Relaxed structures: ScAlN2

In ScAlN2, a fraction x of the Sc atoms was replaced by Ga. Every composition used one cell of 12 atoms with 3 of these sites, and the atoms and the lattice relaxed.

Sc2GaAl3N6 (C2/m), relaxed in PBE:
{"group": "C2/m", "cell": {"a": 5.216, "b": 9.046, "c": 5.228, "beta": 109.25}, "sites": [["Al", "2a", 0, 0, 0], ["Al", "4g", 0, 0.3371, 0], ["Ga", "2d", 0, 0.5, 0.5], ["N", "4i", 0.238, 0.5, 0.2342], ["N", "8j", 0.2465, 0.1634, 0.2295], ["Sc", "4h", 0, 0.1671, 0.5]]}

ScGa2Al3N6 (C2/m), relaxed in PBE:
{"group": "C2/m", "cell": {"a": 5.152, "b": 8.943, "c": 5.184, "beta": 109.12}, "sites": [["Al", "2b", 0, 0.5, 0], ["Al", "4g", 0, 0.1694, 0], ["Ga", "4h", 0, 0.3335, 0.5], ["N", "4i", 0.2485, 0.5, 0.7693], ["N", "8j", 0.2406, 0.3292, 0.2354], ["Sc", "2c", 0, 0, 0.5]]}
